Crystal record: MgCdCu4Si2Se8 (Pm)

This crystal was built from MgCu2SiSe4 (Pmn21) by replacing 50% of the Mg by Cd in an ordered pattern.

Structure relaxed by PBEsol in the program VASP. Also run on that structure: the hybrid HSE06 (VASP) and MS2 (VASP). Relaxed separately: the machine-learned potential MACE-MPA-0.

Computing times, on virtual CPUs of a shared server
Method | k-points | One run
PBEsol (VASP) | 3×4×4 | 3.9 min on 4 CPUs
MS2 (VASP) | 3×4×4 | 6.3 min on 8 CPUs
HSE06 (VASP) | 2×2×2 | 7.7 min on 8 CPUs
MACE-MPA-0 | n/a | under 1 s on 1 CPU
One run is the wall time to compute the 16-atom cell from scratch, at fixed geometry with those k-points, plus any analysis of its bands, orbitals and charges, which differs between methods.

The crystal is monoclinic (Pm). Its primitive cell in fractional coordinates:
a, b, c = 7.956, 6.747, 6.503 Å; α, β, γ = 90°, 90°, 90°
Cd 0.5 0.6498 0.0008
Mg 0 0.3465 0.4943
Si 0.5 0.3231 0.4987
Si 0 0.677 0.9963
Cu 0.2448 0.1775 0.0064
Cu 0.7552 0.1775 0.0064
Cu 0.2497 0.8248 0.505
Cu 0.7503 0.8248 0.505
Se 0.2681 0.1579 0.3713
Se 0.7319 0.1579 0.3713
Se 0.2297 0.8457 0.8703
Se 0.7703 0.8457 0.8703
Se 0.5 0.2887 0.8525
Se 0 0.6996 0.3509
Se 0.5 0.6529 0.4064
Se 0 0.3505 0.8936

Mg has 4 Se at 2.56 to 2.61 Å; Cd has 4 Se at 2.62 to 2.66 Å; Si has 4 Se at 2.30 to 2.31 Å.

Band gap (eV): PBEsol gives 0.59, HSE06 gives 1.84, MS2 gives 0.99
Formation energy (eV/atom): PBEsol gives −0.443, MACE-MPA-0 gives −0.469
Volume per atom (Å³): PBEsol gives 21.82, MACE-MPA-0 gives 22.92
Bulk modulus (GPa): MACE-MPA-0 gives 57
Harmonic-mean electron mass (m_e): PBEsol gives 0.096
Harmonic-mean hole mass (m_e): PBEsol gives 0.28

In PBEsol the gap is direct; the valence edge is mainly Cu d and Se p.

At 0 K, MACE-MPA-0 finds no imaginary vibration in a supercell of 64 atoms.